Relaxed structures: CsPbI2Br

The crystal structure of CsPbI2Br was changed from Pmmm to P21/m or P4/mmm. The composition was held, and the atoms and the lattice relaxed within each structure's symmetry.

CsPbI2Br (Pmmm), started as Pmmm, unstable to distortion according to a learned potential, relaxed in PBEsol (VASP):
{"group": "Pmmm", "cell": {"a": 4.541, "b": 5.804, "c": 8.31}, "sites": [["Br", "1f", 0.5, 0.5, 0], ["Cs", "1h", 0.5, 0.5, 0.5], ["I", "2q", 0, 0, 0.2743], ["Pb", "1b", 0.5, 0, 0]]}

CsPbI2Br (P4/mmm), unstable to distortion according to a learned potential, relaxed in PBEsol (VASP):
{"group": "P4/mmm", "cell": {"a": 6.281, "c": 5.839}, "sites": [["Br", "1b", 0, 0, 0.5], ["Cs", "1d", 0.5, 0.5, 0.5], ["I", "2f", 0, 0.5, 0], ["Pb", "1a", 0, 0, 0]]}
